Relaxed structures: Sn4S2SeTe

Superlattices of Sn4S2SeTe and Pb4S2SeTe were built with (001) interfaces. Each has n planes of Sn and then n of Pb, and n was varied. Indices refer to the conventional cell of the ordered crystal (Pm). Each stands free: its atoms and lattice relaxed, so the two kinds of layer share one in-plane lattice. The two pure crystals are given unstrained, in the same structure.

Sn2Pb2S2SeTe (Pm), 2 + 2 superlattice, relaxed in PBEsol (GPAW):
{"group": "Pm", "cell": {"a": 4.295, "b": 4.232, "c": 12.221, "beta": 90.78}, "sites": [["Pb", "1a", 0.767, 0, 0.1188], ["Pb", "1b", 0.2516, 0.5, 0.8645], ["S", "1b", 0.2111, 0.5, 0.6356], ["S", "1b", 0.2375, 0.5, 0.1355], ["Se", "1a", 0.746, 0, 0.8755], ["Sn", "1a", 0.7955, 0, 0.6337], ["Sn", "1b", 0.2468, 0.5, 0.3555], ["Te", "1a", 0.7444, 0, 0.381]]}

Sn2Pb2S2SeTe (Pm), 4 + 4 superlattice, relaxed in PBEsol (GPAW):
{"group": "Pm", "cell": {"a": 4.336, "b": 4.212, "c": 24.48, "beta": 93.45}, "sites": [["Pb", "1a", 0.663, 0, 0.1729], ["Pb", "1a", 0.7554, 0, 0.4471], ["Pb", "1b", 0.2006, 0.5, 0.3323], ["Pb", "1b", 0.2859, 0.5, 0.5732], ["S", "1b", 0.1024, 0.5, 0.1607], ["S", "1b", 0.2369, 0.5, 0.446], ["S", "1b", 0.2882, 0.5, 0.6893], ["S", "1b", 0.4232, 0.5, 0.927], ["Se", "1a", 0.5235, 0, 0.0534], ["Se", "1a", 0.7775, 0, 0.5662], ["Sn", "1a", 0.7981, 0, 0.9467], ["Sn", "1a", 0.8778, 0, 0.691], ["Sn", "1b", 0.0948, 0.5, 0.0541], ["Sn", "1b", 0.3913, 0.5, 0.8191], ["Te", "1a", 0.6889, 0, 0.3042], ["Te", "1a", 0.8925, 0, 0.8169]]}

Pb4S2SeTe (Pm), relaxed in PBEsol (GPAW):
{"group": "Pm", "cell": {"a": 4.308, "b": 4.297, "c": 12.428, "beta": 90.05}, "sites": [["Pb", "1a", 0.735, 0, 0.884], ["Pb", "1a", 0.7697, 0, 0.3654], ["Pb", "1b", 0.2455, 0.5, 0.1347], ["Pb", "1b", 0.2531, 0.5, 0.6502], ["S", "1b", 0.2405, 0.5, 0.3585], ["S", "1b", 0.2594, 0.5, 0.8743], ["Se", "1a", 0.7434, 0, 0.1182], ["Te", "1a", 0.7534, 0, 0.6148]]}
